Tetragonal Ta2NbWGe2Si6 from first principles

Ta2NbWGe2Si6 was built from TaWGeSi3 (P4mm; itself made from WSi2 by substitution) by replacing 50% of the W by Nb in an ordered pattern.

How was it computed?
We optimised the atoms and lattice with plane-wave r2SCAN, keeping the symmetry. For comparison we relaxed it with the hybrid HSE06 and PBEsol.

Computing times, on virtual CPUs of a shared Intel Xeon server
Method | k-points | One run
r2SCAN | 7×7×7 | 3.5 min on 1 CPU
PBEsol | 7×7×7 | 2.2 min on 1 CPU
r2SCAN+SOC | 7×7×7 | 3.7 min on 4 CPUs
HSE06 | 7×7×7 | 3.2 min on 8 CPUs
HSEsol | 7×7×7 | 3.2 min on 8 CPUs
PBEsol+DMFT (w2dynamics) | 8×8×8 | not given
One run is the wall time to compute the 12-atom cell from scratch, at fixed geometry with those k-points, plus any analysis of its bands, orbitals and charges, which differs between methods. DMFT's k-points and times are for primitive cells, which can have fewer atoms, and one run covers its bands and all the iterations of its loop.

HSE06 tends to make a metal's bands too wide and its moments too large, so a GGA is often nearer to measurement. The density of states is a broadened average over interpolated bands, and can be 20% or more from the value at the Fermi level itself.

What does the calculation predict?
Property | r2SCAN | HSE06 | PBEsol
Formation energy (eV/atom) | −0.293 | −0.363 | −0.432
Volume per atom (Å³) | 14.65 | 14.59 | 14.52
Bulk modulus (GPa) | n/a | n/a | 190
Density of states within 0.4 eV of E_F (states/eV per atom) | 0.25 | 0.22 | 0.27
Shear modulus (GPa) | n/a | n/a | 158
Debye temperature from elasticity (K) | n/a | n/a | 560

It has no band gap in r2SCAN. It has none in HSE06 or HSEsol either. Dynamical mean-field theory (PBEsol+DMFT in w2dynamics; U = 3 eV and J = 0.48 eV on Nb d) describes the paramagnet at 600 K. Such results depend on U and J. The paramagnet is a Fermi liquid. It has a mass enhancement of 1.0 and no large unscreened d moment.

What is known of its stability?
At 0 K, r2SCAN finds no imaginary vibration at the zone centre, though the machine-learned potential SevenNet-0 finds it unstable against strain.

Where are the atoms?
data_Ta2NbWGe2Si6
_symmetry_space_group_name_H-M 'I4mm'
_symmetry_Int_Tables_number 107
_cell_length_a 4.644
_cell_length_b 4.644
_cell_length_c 16.307
_cell_angle_alpha 90
_cell_angle_beta 90
_cell_angle_gamma 90
loop_
_atom_site_label
_atom_site_fract_x
_atom_site_fract_y
_atom_site_fract_z
Si1 0 0 0.169
Si2 0 0 0.6699
Si3 0 0 0.3343
Si4 0 0 0.8345
Si5 0 0.5 0.4158
Ge1 0 0.5 0.082
Ta1 0 0.5 0.251
Nb1 0 0 0.9979
W1 0 0 0.4966